Relaxed structures: V2CoNiSi2

In V2CoNiSi2, a fraction x of the Si atoms was replaced by Ge. Every composition used one cell of 12 atoms with 4 of these sites, and the atoms and the lattice relaxed.

V2CoNiGe2 (P-4m2), spin-polarized, relaxed in PBE:
{"group": "P-4m2", "cell": {"a": 3.919, "c": 5.558}, "sites": [["Co", "1a", 0, 0, 0], ["Ge", "2g", 0, 0.5, 0.7456], ["Ni", "1c", 0.5, 0.5, 0.5], ["V", "2g", 0, 0.5, 0.239]]}
